Relaxed structures: Cu2P2O7

In Cu2P2O7, every Cu atom was replaced by Fe, Ni or Sn. Each began in the structure of Cu2P2O7, and the atoms and the lattice relaxed within its symmetry.

Fe2P2O7 (P21/c), spin-polarized, relaxed in r2SCAN (VASP):
{"group": "P2_1/c", "cell": {"a": 4.498, "b": 9.895, "c": 5.473, "beta": 97.28}, "sites": [["Fe", "4e", 0.384, 0.6581, 0.1019], ["O", "2a", 0, 0, 0], ["O", "4e", 0.1113, 0.7005, 0.7625], ["O", "4e", 0.2884, 0.0358, 0.6455], ["O", "4e", 0.3808, 0.1819, 0.022], ["P", "4e", 0.1445, 0.1099, 0.8446]]}

Fe2P2O7 (P21/c), spin-polarized, relaxed in PBEsol (VASP):
{"group": "P2_1/c", "cell": {"a": 4.619, "b": 9.801, "c": 5.294, "beta": 96.41}, "sites": [["Fe", "4e", 0.3795, 0.6653, 0.0892], ["O", "2a", 0, 0, 0], ["O", "4e", 0.0979, 0.7065, 0.7594], ["O", "4e", 0.2883, 0.0372, 0.63], ["O", "4e", 0.3835, 0.1775, 0.0312], ["P", "4e", 0.1503, 0.1102, 0.8426]]}

Ni2P2O7 (P21/c), spin-polarized, not the ground state, relaxed in r2SCAN (VASP):
{"group": "P2_1/c", "cell": {"a": 4.458, "b": 9.862, "c": 5.188, "beta": 97.32}, "sites": [["Ni", "4e", 0.4032, 0.6567, 0.08], ["O", "2a", 0, 0, 0], ["O", "4e", 0.1166, 0.7053, 0.7596], ["O", "4e", 0.2864, 0.0426, 0.6264], ["O", "4e", 0.3826, 0.1785, 0.0382], ["P", "4e", 0.1428, 0.112, 0.8432]]}

Sn2P2O7 (P21/c), unstable to distortion according to a learned potential, relaxed in r2SCAN (VASP):
{"group": "P2_1/c", "cell": {"a": 5.197, "b": 9.657, "c": 7.377, "beta": 114.91}, "sites": [["O", "2a", 0, 0, 0], ["O", "4e", 0.0826, 0.7307, 0.669], ["O", "4e", 0.1041, 0.0383, 0.703], ["O", "4e", 0.4166, 0.1449, 0.0372], ["P", "4e", 0.1174, 0.1083, 0.8924], ["Sn", "4e", 0.3527, 0.6178, 0.1352]]}

Sn2P2O7 (P21/c), held on the lattice of Cu2P2O7, relaxed in r2SCAN (VASP):
{"group": "P2_1/c", "cell": {"a": 4.555, "b": 9.941, "c": 5.379, "beta": 102.94}, "sites": [["O", "2a", 0, 0, 0], ["O", "4e", 0.0929, 0.0974, 0.5824], ["O", "4e", 0.2543, 0.6966, 0.7014], ["O", "4e", 0.3069, 0.197, 0.9994], ["P", "4e", 0.0452, 0.1263, 0.8373], ["Sn", "4e", 0.4591, 0.6241, 0.1229]]}

Sn2P2O7 (P21/c), held on the lattice of Cu2P2O7, relaxed in PBEsol (VASP):
{"group": "P2_1/c", "cell": {"a": 4.567, "b": 9.916, "c": 5.419, "beta": 103.27}, "sites": [["O", "2a", 0, 0, 0], ["O", "4e", 0.1015, 0.0964, 0.5826], ["O", "4e", 0.2488, 0.6982, 0.7055], ["O", "4e", 0.317, 0.1959, 0.0015], ["P", "4e", 0.0514, 0.1264, 0.837], ["Sn", "4e", 0.4531, 0.6227, 0.1217]]}
